Relaxed structures: Sb2SSeTe

One point defect at a time was put into Sb2SSeTe: Se-on-S antisite; Te-on-S antisite; Se vacancy. The perfect cell has 35 atoms. Its lattice was held, and the atoms relaxed.

A neutral Se-on-S antisite in Sb2SSeTe (R3m), 35-atom cell, relaxed in PBE+D3(BJ) (VASP):
{"group": "R3", "cell": {"a": 10.737, "c": 28.227}, "sites": [["S", "9b", 0.0473, 0.809, 0.6693], ["S", "9b", 0.1434, 0.4285, 0.0026], ["Sb", "3a", 0, 0, 0.395], ["Sb", "3a", 0, 0, 0.6078], ["Sb", "9b", 0.0469, 0.809, 0.2752], ["Sb", "9b", 0.0482, 0.806, 0.0628], ["Sb", "9b", 0.1399, 0.4247, 0.6068], ["Sb", "9b", 0.1417, 0.4289, 0.3947], ["Se", "3a", 0, 0, 0.0022], ["Se", "3a", 0, 0, 0.7829], ["Se", "9b", 0.0524, 0.8143, 0.4506], ["Se", "9b", 0.1425, 0.4281, 0.7835], ["Te", "3a", 0, 0, 0.2116], ["Te", "9b", 0.048, 0.8092, 0.8776], ["Te", "9b", 0.147, 0.4285, 0.2103]]}

A neutral Te-on-S antisite in Sb2SSeTe (R3m), 35-atom cell, relaxed in PBE+D3(BJ) (VASP):
{"group": "R3", "cell": {"a": 10.737, "c": 28.227}, "sites": [["S", "9b", 0.0466, 0.8073, 0.6695], ["S", "9b", 0.1442, 0.4282, 0.0028], ["Sb", "3a", 0, 0, 0.3956], ["Sb", "3a", 0, 0, 0.6065], ["Sb", "9b", 0.0457, 0.8083, 0.2756], ["Sb", "9b", 0.0489, 0.8001, 0.065], ["Sb", "9b", 0.135, 0.4182, 0.6043], ["Sb", "9b", 0.1399, 0.4294, 0.3946], ["Se", "3a", 0, 0, 0.7827], ["Se", "9b", 0.0613, 0.8228, 0.4521], ["Se", "9b", 0.1428, 0.4278, 0.7842], ["Te", "3a", 0, 0, 0.0021], ["Te", "3a", 0, 0, 0.2119], ["Te", "9b", 0.0489, 0.8089, 0.8771], ["Te", "9b", 0.1542, 0.4279, 0.2085]]}

A neutral Se vacancy in Sb2SSeTe (R3m), 35-atom cell, relaxed in PBE+D3(BJ) (VASP):
34
Lattice="-10.146 -3.5147 0 -8.1168 7.0293 0 -2.0292 5.8578 -9.4091" pbc="T T T"
S -12.16 2.338 -9.375
S -6.088 5.825 -9.372
S -16.235 9.347 -9.377
S -14.146 5.88 -9.314
S -10.191 5.909 -9.338
S -12.14 9.337 -9.329
S -8.318 9.309 -9.24
Sb -4.082 4.689 -7.68
Sb -10.145 8.242 -7.716
Sb -8.088 4.637 -7.648
Sb -12.278 4.993 -7.623
Sb -14.024 7.951 -7.608
Sb -6.111 8.169 -7.646
Sb -18.282 8.277 -7.65
Se -6.07 3.493 -6.159
Se -14.226 3.553 -6.165
Se -16.199 6.993 -6.157
Se -10.152 3.544 -6.133
Se -8.088 7.012 -6.139
Se -10.147 10.585 -6.137
Te -4.077 2.308 -3.461
Te -8.106 2.354 -3.485
Te -18.257 5.837 -3.457
Te -10.186 5.866 -3.451
Te -12.194 2.35 -3.449
Te -14.196 5.831 -3.436
Te -6.105 5.867 -3.406
Sb -6.116 1.145 -1.683
Sb -2.024 1.145 -1.675
Sb -14.21 1.197 -1.698
Sb -10.099 1.168 -1.705
Sb -16.238 4.672 -1.573
Sb -12.211 4.688 -1.605
Sb -8.161 4.711 -1.612
